Crystal record: Cs2PbBr3I (I4mm)

The starting structure is a calculated one from the Open Quantum Materials Database.

Method
The geometry is from r2SCAN (our DFT code, 500 eV cutoff) under symmetry constraints. Single-point runs followed with the hybrid HSE06 (VASP). Values from PBEsol (our DFT code) and the machine-learned potential PET-OMAD-S follow a separate relaxation.

Computing times, on virtual CPUs of a shared AMD EPYC server
Method | k-points | One run
r2SCAN (our DFT code) | 5×5×5 | 68 s on 1 CPU
PBEsol (our DFT code) | 5×5×5 | 36 s on 1 CPU
r2SCAN+rVV10 (VASP) | 5×5×5 | not given
TASK (VASP) | 5×5×5 | not given
HSE06 (VASP) | 3×3×3 | not given
PET-OMAD-S | n/a | under 1 s on 1 CPU
One run is the wall time to compute the 7-atom cell from scratch, at fixed geometry with those k-points, plus any analysis of its bands, orbitals and charges, which differs between methods.

Spin-orbit coupling is left out of the properties listed below, though the crystal holds I and Pb. The formation energy's elemental references include the Br2 molecule and the I2 molecule.

Structure
data_Cs2PbBr3I
_symmetry_space_group_name_H-M 'I4mm'
_symmetry_Int_Tables_number 107
_cell_length_a 5.912
_cell_length_b 5.912
_cell_length_c 18.786
_cell_angle_alpha 90
_cell_angle_beta 90
_cell_angle_gamma 90
loop_
_atom_site_label
_atom_site_fract_x
_atom_site_fract_y
_atom_site_fract_z
Br1 0 0 0.5306
Br2 0 0.5 0.3686
I1 0 0 0.1993
Cs1 0 0 0.999
Cs2 0 0 0.7259
Pb1 0 0 0.3729

Pb has 5 Br at 2.96 and 1 I at 3.26 Å.

Stability
At 0 K, r2SCAN finds a vibration that is very soft or unstable.

Properties
Property | r2SCAN | HSE06 | PBEsol | PET-OMAD-S
Band gap (eV) | 2.53 | 2.81 | 1.97 | n/a
Formation energy (eV/atom) | −1.695 | n/a | −1.505 | −1.484
Volume per atom (Å³) | 46.91 | n/a | 44.95 | 45.02
Harmonic-mean electron mass (m_e) | 0.280 | n/a | 0.248 | n/a
Harmonic-mean hole mass (m_e) | 0.35 | n/a | 0.29 | n/a
Long-wavelength refractive index | 1.85 | n/a | 1.98 | n/a

In r2SCAN the gap is direct; the valence edge is mainly Br p and Pb s; the conduction edge is mainly Pb p.